Relaxed structures: Ti2TaVO8

Shear strain was applied to Ti2TaVO8 between [100] and [001]. The strain is the decrease of the right angle between them, in hundredths of a radian. Indices refer to the conventional cell of the ordered crystal (Pmm2). Only the atoms relaxed in the strained cells.

Ti2TaVO8 (Pmm2), +1.5% shear strain between [100] and [001], spin-polarized, relaxed in PBEsol (VASP):
{"group": "Pm", "cell": {"a": 3.884, "b": 6.115, "c": 8.651, "beta": 90.86}, "sites": [["O", "1a", 0.2522, 0, 0.0886], ["O", "1a", 0.7483, 0, 0.9087], ["O", "1b", 0.2482, 0.5, 0.4167], ["O", "1b", 0.7516, 0.5, 0.5943], ["O", "2c", 0.2498, 0.25, 0.7487], ["O", "2c", 0.75, 0.2508, 0.247], ["Ta", "1b", 0.7462, 0.5, 0.3681], ["Ti", "1a", 0.2468, 0, 0.8611], ["Ti", "1a", 0.7544, 0, 0.1251], ["V", "1b", 0.2528, 0.5, 0.6459]]}

Ti2TaVO8 (Pmm2), +3% shear strain between [100] and [001], spin-polarized, relaxed in PBEsol (VASP):
{"group": "Pm", "cell": {"a": 3.884, "b": 6.115, "c": 8.652, "beta": 91.72}, "sites": [["O", "1a", 0.254, 0, 0.0885], ["O", "1a", 0.7463, 0, 0.9088], ["O", "1b", 0.2471, 0.5, 0.4168], ["O", "1b", 0.7538, 0.5, 0.5943], ["O", "2c", 0.2493, 0.25, 0.7488], ["O", "2c", 0.7496, 0.2508, 0.2469], ["Ta", "1b", 0.7438, 0.5, 0.368], ["Ti", "1a", 0.2435, 0, 0.861], ["Ti", "1a", 0.7573, 0, 0.1252], ["V", "1b", 0.2564, 0.5, 0.6459]]}

Ti2TaVO8 (Pmm2), +4.5% shear strain between [100] and [001], spin-polarized, relaxed in PBEsol (VASP):
{"group": "Pm", "cell": {"a": 3.885, "b": 6.115, "c": 8.653, "beta": 92.58}, "sites": [["O", "1a", 0.2556, 0, 0.0885], ["O", "1a", 0.744, 0, 0.9089], ["O", "1b", 0.2463, 0.5, 0.4168], ["O", "1b", 0.7563, 0.5, 0.5943], ["O", "2c", 0.2486, 0.25, 0.7487], ["O", "2c", 0.7492, 0.2508, 0.247], ["Ta", "1b", 0.7418, 0.5, 0.368], ["Ti", "1a", 0.2398, 0, 0.8609], ["Ti", "1a", 0.7603, 0, 0.1253], ["V", "1b", 0.2603, 0.5, 0.646]]}
